Computed properties of IrRh2Al (P4/mmm)

This crystal was modelled from IrCo2Al (P4/mmm; itself made from RuAl by substitution) by replacing Co by Rh.

Method
PBEsol: plane-wave DFT (VASP), gave the structure
PET-OMat-S: machine-learned potential, relaxed for itself

Computing times, on virtual CPUs of a shared server
Method | k-points | One run
PBEsol (VASP) | 13×13×5 | not given
SCAN (GPAW) | 13×13×5 | 7.4 min on 2 CPUs
PET-OMat-S | n/a | under 1 s on 1 CPU
One run is the wall time to compute the 4-atom cell from scratch, at fixed geometry with those k-points, plus any analysis of its bands, orbitals and charges, which differs between methods.

The plasma energy is the unscreened one, from the bands' slopes on the Fermi surface, which was sampled on a fine grid of its own, and not on the k-mesh. It is not the plasmon's energy, which is shifted by transitions between bands. Among metals that have been measured, Drude fits to optical data mostly come within 10% of such values for simple and noble metals. They are up to about 40% lower for transition metals and their compounds, and lower still for strongly correlated ones. The mean over directions is a root mean square. Spin-orbit coupling can matter with Ir: in tests on metals with 5d elements, it lowered the plasma energy by 5% typically and 17% at most. The product ρλ of resistivity and mean free path follows from the Fermi surface alone, which was sampled on a fine grid of its own, and not on the k-mesh. It assumes one mean free path λ for all electrons, and gives neither ρ nor λ by itself. The smaller it is, the less resistivity a thin film's or wire's surfaces add. As a guide to real films it is rough: among metals that have been measured, fits to resistivity against thickness match it for some, and are larger for most, at times tenfold. The mean over directions is a harmonic one. Spin-orbit coupling can matter with Ir: in tests on W and Pt, it raised ρλ by 10 to 25%.

Structure
The crystal is tetragonal (P4/mmm). Its primitive cell in extended XYZ format, in Å:
4
Lattice="2.7287 0 0 0 2.7287 0 0 0 7.2959" pbc="T T T"
Al 0 0 3.648
Rh 1.364 1.364 1.885
Rh 1.364 1.364 5.411
Ir 0 0 0

Stability
At 0 K, PBEsol finds no imaginary vibration at the zone centre.

Properties
Property | PBEsol | PET-OMat-S
Formation energy (eV/atom) | −0.417 | −0.417
Volume per atom (Å³) | 13.58 | 14.01
Drude plasma energy (mean over directions), in eV | 5.90 | n/a
Resistivity times mean free path, ρλ (mean over directions), in 10⁻¹⁶ Ω m² | 6.92 | n/a

It has no band gap in PBEsol, and the states at the Fermi level are mainly Rh d and Ir d. r2SCAN in the program VASP has no result, as it relaxes the parent to another structure.